Hexagonal K2Hg2PSb from first principles

K2Hg2PSb was built from K2Hg2AsSb (P-6m2; itself made from KHgSb by substitution) by replacing As by P.

PBEsol: plane-wave DFT (VASP), gave the structure
MACE-MPA-0+D3(BJ): machine-learned potential, relaxed for itself

Computing times, on virtual CPUs of a shared server
Method | k-points | One run
PBEsol (VASP) | 6×6×3 | 54 s on 1 CPU
r2SCAN (VASP) | 6×6×3 | 3.2 min on 1 CPU
MACE-MPA-0+D3(BJ) | n/a | under 1 s on 1 CPU
One run is the wall time to compute the 6-atom cell from scratch, at fixed geometry with those k-points, plus any analysis of its bands, orbitals and charges, which differs between methods.

The formation energy's elemental references include orthorhombic P.

The crystal is hexagonal (P-6m2). Its primitive cell in extended XYZ format, in Å:
6
Lattice="4.6227 0 0 -2.3114 4.0034 0 0 0 9.9975" pbc="T T T"
K 0 0 7.654
K 0 0 2.343
P 0 2.669 0
Sb 2.311 1.334 4.999
Hg 0 2.669 4.999
Hg 2.311 1.334 0

Method | Formation energy (eV/atom) | Volume per atom (Å³) | Bulk modulus (GPa) | Highest TO phonon at Γ (cm⁻¹)
PBEsol | −0.294 | 30.84 | n/a | 179
MACE-MPA-0+D3(BJ) | −0.272 | 30.08 | 29 | 179

It has no band gap in PBEsol. Local-orbital PBE in the program CP2K disagrees on the volume per atom, giving 33.29 Å³.

At 0 K, PBEsol finds it unstable, with imaginary vibration at the zone centre (down to 32i cm⁻¹).